Monoclinic ScIn3Ga2Al4N10 from first principles

This crystal was derived from In2GaAl2N5 (I-4m2; itself made from AlN by substitution) by replacing 25% of the In by Sc in an ordered pattern.

Structure relaxed by HSE06 in the program VASP. Relaxed separately: r2SCAN (VASP) and the machine-learned potential PET-MAD-S 1.6.

Computing times, on virtual CPUs of a shared Intel Xeon server
Method | k-points | One run
HSE06 (VASP) | 3×3×3 | 25 min on 16 CPUs
r2SCAN (VASP) | 4×4×4 | 3.3 min on 4 CPUs
MS0 (VASP) | 4×4×4 | 7.2 min on 2 CPUs
PET-MAD-S 1.6 | n/a | under 1 s on 1 CPU
One run is the wall time to compute the 20-atom cell from scratch, at fixed geometry with those k-points, plus any analysis of its bands, orbitals and charges, which differs between methods. Semilocal runs correct the energies, forces and stresses of HSE06 (VASP) for a coarse k-mesh, and a single run's time leaves them out.

The HSE06 k-mesh is coarse, which can put its gap about 0.1 eV off.

Property | HSE06 | r2SCAN | PET-MAD-S 1.6
Band gap (eV) | 2.83 | 2.06 | n/a
Formation energy (eV/atom) | −0.842 | −0.967 | −0.953
Volume per atom (Å³) | 12.36 | 12.42 | 12.42
Bulk modulus (GPa) | n/a | n/a | 176
Harmonic-mean electron mass (m_e) | n/a | 0.263 | n/a

In HSE06 the valence edge is mainly N p.

At 0 K, PET-MAD-S 1.6 finds no imaginary vibration in a supercell of 80 atoms. Its HSE06 energy of mixing from In2GaAl2N5 and Sc2GaAl2N5 in the I-4m2 structure is −4 meV/atom.

The crystal is monoclinic (C2). Its primitive cell in extended XYZ format, in Å:
20
Lattice="-3.2551 3.2586 0 -3.2557 -3.2592 0 1.6279 1.6296 11.6479" pbc="T T T"
N -1.627 3.221 5.851
N -1.628 0.038 5.851
N -3.255 1.629 3.112
N -3.256 -1.63 3.112
N -4.883 0 1.104
N -1.628 0 1.104
N -1.627 3.26 10.541
N -1.628 -0.002 10.541
N -3.214 1.629 8.517
N -0.041 1.63 8.517
Al -1.628 1.629 2.11
Al -1.628 -1.63 2.111
Al 0 0 9.529
Al -3.255 0 9.529
Ga -1.628 -1.63 11.644
Ga -1.628 1.629 11.643
Sc -1.628 1.629 7.159
In -1.628 -1.63 7.182
In 0 0 4.483
In -3.255 0 4.483